Relaxed structures: Cu2GeTe3

In Cu2GeTe3, one Ge atom in 5 was replaced by Be, C or Ir. All runs used one cell of 30 atoms, in which the atoms and the lattice relaxed.

Be substituting for Ge in Cu2GeTe3 (Cm), 1 in 5, relaxed in r2SCAN:
30
Lattice="6.2578 6.3012 2.9811 6.2578 -6.3012 2.9811 8.3516 0 -5.9788" pbc="T T T"
Te 6.273 0 -4.411
Te 10.463 0 -4.435
Cu 10.394 -2.122 -2.986
Cu 10.394 2.122 -2.986
Te 12.523 -2.18 -1.592
Te 16.692 -2.187 -1.598
Te 12.523 2.18 -1.592
Te 16.692 2.187 -1.598
Te 8.352 -2.022 -1.48
Te 8.352 2.022 -1.48
Be 8.346 0 -0.157
Ge 16.685 0 -0.162
Cu 8.348 -4.139 -0.076
Ge 4.239 0 -0.146
Ge 12.446 0 -0.144
Cu 8.348 4.139 -0.076
Cu 12.565 -4.165 -0.001
Cu 12.565 4.165 -0.001
Te 6.266 -4.102 1.389
Te 10.431 -4.111 1.386
Te 6.382 0 1.426
Te 10.305 0 1.431
Te 6.266 4.102 1.389
Te 10.431 4.111 1.386
Te 14.576 0 1.529
Cu 6.253 -2.07 2.932
Cu 10.43 -2.076 2.931
Cu 6.253 2.07 2.932
Cu 10.43 2.076 2.931
Ge 12.527 0 5.799

Be substituting for Ge in Cu2GeTe3 (Cm), 1 in 5, relaxed in PBEsol:
30
Lattice="6.2242 6.2514 2.9471 6.2242 -6.2514 2.9471 8.308 0 -5.9134" pbc="T T T"
Te 10.413 0 -4.368
Te 6.24 0 -4.338
Cu 10.34 -2.102 -2.951
Cu 10.34 2.102 -2.951
Te 12.46 -2.181 -1.592
Te 16.603 -2.19 -1.593
Te 12.46 2.181 -1.592
Te 16.603 2.19 -1.593
Te 8.309 -2.005 -1.466
Te 8.309 2.005 -1.466
Ge 16.596 0 -0.157
Cu 8.302 -4.108 -0.078
Ge 4.22 0 -0.148
Be 8.301 0 -0.143
Ge 12.375 0 -0.143
Cu 8.302 4.108 -0.078
Cu 12.498 -4.132 0
Cu 12.498 4.132 0
Te 6.231 -4.05 1.357
Te 10.374 -4.058 1.353
Te 6.37 0 1.418
Te 10.228 0 1.424
Te 6.231 4.05 1.357
Te 10.374 4.058 1.353
Te 14.492 0 1.531
Cu 10.372 -2.055 2.9
Cu 6.222 -2.05 2.898
Cu 6.222 2.05 2.898
Cu 10.372 2.055 2.9
Ge 12.459 0 5.736

C substituting for Ge in Cu2GeTe3 (Cm), 1 in 5, relaxed in r2SCAN:
30
Lattice="6.4012 6.2401 2.9134 6.4012 -6.2401 2.9134 8.5342 0 -5.825" pbc="T T T"
Te 6.399 0 -4.351
Te 10.716 0 -4.35
Cu 10.664 -2.033 -2.788
Cu 10.664 2.033 -2.788
Te 12.891 -2.155 -1.553
Te 12.891 2.155 -1.553
Te 17.023 -2.216 -1.5
Te 17.023 2.216 -1.5
Te 8.549 -1.867 -1.378
Te 8.549 1.867 -1.378
Ge 4.357 0 -0.142
C 8.531 0 -0.11
Ge 12.75 0 -0.095
Ge 17.033 0 -0.131
Cu 8.518 -4.052 -0.024
Cu 8.518 4.052 -0.024
Cu 12.878 -4.167 0.054
Cu 12.878 4.167 0.054
Te 6.331 -4.105 1.276
Te 10.672 -4.076 1.327
Te 6.679 0 1.289
Te 10.379 0 1.296
Te 6.331 4.105 1.276
Te 10.672 4.076 1.327
Te 14.92 0 1.531
Cu 6.453 -2.053 2.8
Cu 10.558 -2.033 2.85
Cu 10.558 2.033 2.85
Cu 6.453 2.053 2.8
Ge 12.811 0 5.676

C substituting for Ge in Cu2GeTe3 (Cm), 1 in 5, relaxed in PBEsol:
30
Lattice="6.3774 6.187 2.872 6.3774 -6.187 2.872 8.5058 0 -5.7498" pbc="T T T"
Te 6.372 0 -4.28
Te 10.685 0 -4.28
Cu 10.633 -2.011 -2.738
Cu 10.633 2.011 -2.738
Te 12.857 -2.15 -1.551
Te 12.857 2.15 -1.551
Te 16.959 -2.227 -1.495
Te 16.959 2.227 -1.495
Te 8.519 -1.854 -1.366
Te 8.519 1.854 -1.366
Ge 4.349 0 -0.132
C 8.495 0 -0.101
Ge 12.701 0 -0.081
Ge 16.969 0 -0.136
Cu 8.485 -4.018 -0.024
Cu 8.485 4.018 -0.024
Cu 12.833 -4.129 0.052
Cu 12.833 4.129 0.052
Te 6.3 -4.059 1.233
Te 6.3 4.059 1.233
Te 10.635 -4.025 1.287
Te 6.676 0 1.276
Te 10.322 0 1.278
Te 10.635 4.025 1.287
Te 14.871 0 1.524
Cu 6.433 -2.04 2.754
Cu 10.508 -2.013 2.81
Cu 6.433 2.04 2.754
Cu 10.508 2.013 2.81
Ge 12.762 0 5.605

Ir substituting for Ge in Cu2GeTe3 (Cm), 1 in 5, relaxed in r2SCAN:
30
Lattice="6.4194 6.2818 2.9469 6.4194 -6.2818 2.9469 8.5689 0 -5.915" pbc="T T T"
Te 6.447 0 -4.393
Te 10.679 0 -4.402
Cu 10.674 -2.126 -2.957
Cu 10.674 2.126 -2.957
Te 12.845 -2.157 -1.6
Te 17.118 -2.173 -1.612
Te 12.845 2.157 -1.6
Te 17.118 2.173 -1.612
Te 8.567 -2.066 -1.526
Te 8.567 2.066 -1.526
Ge 17.142 0 -0.165
Cu 8.576 -4.158 -0.05
Ge 4.287 0 -0.117
Ge 12.818 0 -0.115
Cu 8.576 4.158 -0.05
Cu 12.874 -4.149 -0.01
Ir 8.558 0 -0.039
Cu 12.874 4.149 -0.01
Te 6.43 -4.102 1.341
Te 6.43 4.102 1.341
Te 10.712 -4.11 1.354
Te 6.486 0 1.432
Te 10.617 0 1.438
Te 10.712 4.11 1.354
Te 15.005 0 1.485
Cu 6.405 -2.082 2.922
Cu 10.703 -2.094 2.929
Cu 6.405 2.082 2.922
Cu 10.703 2.094 2.929
Ge 12.84 0 5.734

Ir substituting for Ge in Cu2GeTe3 (Cm), 1 in 5, relaxed in PBEsol:
30
Lattice="6.3705 6.2362 2.9204 6.3705 -6.2362 2.9204 8.5056 0 -5.8661" pbc="T T T"
Te 10.611 0 -4.351
Te 6.401 0 -4.337
Cu 10.599 -2.109 -2.94
Cu 10.599 2.109 -2.94
Te 12.746 -2.155 -1.6
Te 16.99 -2.173 -1.613
Te 12.746 2.155 -1.6
Te 16.99 2.173 -1.613
Te 8.505 -2.072 -1.528
Te 8.505 2.072 -1.528
Ge 17.012 0 -0.16
Ge 4.276 0 -0.108
Ir 8.491 0 -0.074
Ge 12.697 0 -0.105
Cu 8.512 -4.134 -0.046
Cu 12.774 -4.119 -0.017
Cu 8.512 4.134 -0.046
Cu 12.774 4.119 -0.017
Te 6.383 -4.05 1.318
Te 10.634 -4.061 1.329
Te 6.383 4.05 1.318
Te 10.634 4.061 1.329
Te 6.472 0 1.444
Te 10.498 0 1.45
Te 14.88 0 1.484
Cu 6.356 -2.067 2.903
Cu 10.621 -2.08 2.908
Cu 6.356 2.067 2.903
Cu 10.621 2.08 2.908
Ge 12.747 0 5.685
